Computed properties of Cu5NiSn2 (Pm)

The starting structure is that of Cu3Sn (Pmmn), with 1/6 of the Cu replaced by Ni in one ordered arrangement.

Structure relaxed by PBEsol in the program VASP. Relaxed separately: the machine-learned potential PET-OMat-S.

Computing times, on virtual CPUs of a shared server
Method | k-points | One run
PBEsol (VASP) | 8×9×7 | 3.7 min on 4 CPUs
LAK (VASP) | 8×9×7 | 5.2 min on 8 CPUs
PET-OMat-S | n/a | under 1 s on 1 CPU
One run is the wall time to compute the 8-atom cell from scratch, at fixed geometry with those k-points, plus any analysis of its bands, orbitals and charges, which differs between methods.

The density of states is a broadened average over interpolated bands, and can be 20% or more from the value at the Fermi level itself. The properties listed below are for a state with no moment on Ni. The k-mesh alone can make changes of about 3% in the density of states, so its trend here is hardly resolved.

The crystal is monoclinic (Pm). Its primitive cell in extended XYZ format, in Å:
8
Lattice="-0.0021 4.6783 0 0 0 4.2854 5.4031 0 0" pbc="T T T"
Ni 4.056 3.893 0
Cu 0.024 3.265 2.143
Cu 1.339 3.945 0
Cu 1.358 0.756 2.143
Cu 4.04 0.738 2.143
Cu 2.695 1.422 0
Sn 2.736 3.115 2.143
Sn 5.357 1.58 0

Formation energy (eV/atom): PBEsol gives −0.062, PET-OMat-S gives −0.036
Volume per atom (Å³): PBEsol gives 13.54, PET-OMat-S gives 14.11
Bulk modulus (GPa): PET-OMat-S gives 116
Density of states at E_F (states/eV per atom): PBEsol gives 0.34

It has no band gap in PBEsol.

At 0 K, PET-OMat-S finds no imaginary vibration in a supercell of 64 atoms.